Relaxed structures: NiAl4

Films of NiAl4 with (10-11) faces were cut to different thicknesses. Each has the bulk's composition, and bare surfaces. The in-plane lattice was held at the bulk's, and all atoms relaxed.

The (10-11) surface of NiAl4 (R-3m), 4.9 Å film, relaxed in PBE (VASP):
10
Lattice="10.8416 -0.0169 0 -0.3669 2.8136 0 0 0 17.3474" pbc="T T F"
Al 8.739 2.57 6.591
Al 4.183 0.546 7.446
Al 6.266 2.248 7.386
Ni 10.48 1.367 7.639
Al 1.665 0.217 8.188
Al 8.45 1.102 9.159
Ni 10.109 2.749 9.708
Al 5.931 0.773 9.901
Al 3.481 1.885 9.961
Al 1.008 1.562 10.756

The (10-11) surface of NiAl4 (R-3m), 7.3 Å film, relaxed in PBE (VASP):
15
Lattice="10.8416 -0.0169 0 -0.3669 2.8136 0 0 0 19.7872" pbc="T T F"
Al 4.815 0.628 6.647
Al 2.28 0.297 7.323
Al 9.056 2.612 7.435
Ni 0.266 1.465 7.867
Al 6.448 2.272 8.108
Al 3.889 1.938 9.121
Al 8.361 1.09 9.805
Ni 10.112 2.749 9.894
Al 1.388 1.612 9.982
Al 5.861 0.764 10.666
Al 3.302 0.431 11.679
Ni 9.484 1.237 11.92
Al 0.694 0.091 12.352
Al 7.47 2.405 12.464
Al 4.935 2.074 13.14

The (10-11) surface of NiAl4 (R-3m), 9.8 Å film, relaxed in PBE (VASP):
20
Lattice="10.8416 -0.0169 0 -0.3669 2.8136 0 0 0 22.227" pbc="T T F"
Al 4.879 0.636 6.737
Al 9.283 2.641 7.227
Al 2.31 0.301 7.477
Al 6.723 2.307 7.972
Ni 0.307 1.471 8.127
Al 4.112 1.967 9.128
Al 8.787 1.146 9.634
Al 1.68 1.65 10.135
Ni 10.446 2.793 10.199
Al 6.14 0.801 10.533
Al 3.612 0.471 11.694
Ni 9.78 1.275 12.028
Al 7.705 2.435 12.092
Al 0.965 0.126 12.593
Al 5.273 2.118 13.099
Ni 9.078 2.615 14.1
Al 2.662 1.778 14.255
Al 7.442 0.97 14.75
Al 0.102 1.444 15
Al 4.873 0.636 15.49
